Relaxed structures: Hf2TiCN2

In Hf2TiCN2, one C atom in 4 was replaced by B, P or Se. All runs used one cell of 24 atoms, in which the atoms and the lattice relaxed.

Se substituting for C in Hf2TiCN2 (P3m1), 1 in 4, relaxed in r2SCAN (VASP):
{"group": "P3m1", "cell": {"a": 6.464, "c": 7.801}, "sites": [["C", "3d", 0.5, 0, 0.8288], ["Hf", "1a", 0, 0, 0.3489], ["Hf", "1b", "1/3", "2/3", 0.9936], ["Hf", "3d", 0.001, 0.5005, 0.341], ["Hf", "3d", 0.3532, 0.1766, 0.0038], ["N", "1b", "1/3", "2/3", 0.4866], ["N", "1c", "2/3", "1/3", 0.1784], ["N", "3d", 0.1643, 0.3286, 0.1753], ["N", "3d", 0.3375, 0.1687, 0.4954], ["Se", "1a", 0, 0, 0.8005], ["Ti", "1c", "2/3", "1/3", 0.6747], ["Ti", "3d", 0.1919, 0.3838, 0.6616]]}

Se substituting for C in Hf2TiCN2 (P3m1), 1 in 4, relaxed in PBEsol (VASP):
{"group": "P3m1", "cell": {"a": 6.421, "c": 7.738}, "sites": [["C", "3d", 0.5, 0, 0.827], ["Hf", "1a", 0, 0, 0.3492], ["Hf", "1b", "1/3", "2/3", 0.9941], ["Hf", "3d", 0.0014, 0.5007, 0.3409], ["Hf", "3d", 0.3515, 0.1758, 0.0047], ["N", "1b", "1/3", "2/3", 0.4892], ["N", "1c", "2/3", "1/3", 0.1781], ["N", "3d", 0.1644, 0.3287, 0.1742], ["N", "3d", 0.3375, 0.1687, 0.4998], ["Se", "1a", 0, 0, 0.7991], ["Ti", "1c", "2/3", "1/3", 0.6717], ["Ti", "3d", 0.1909, 0.3819, 0.6595]]}
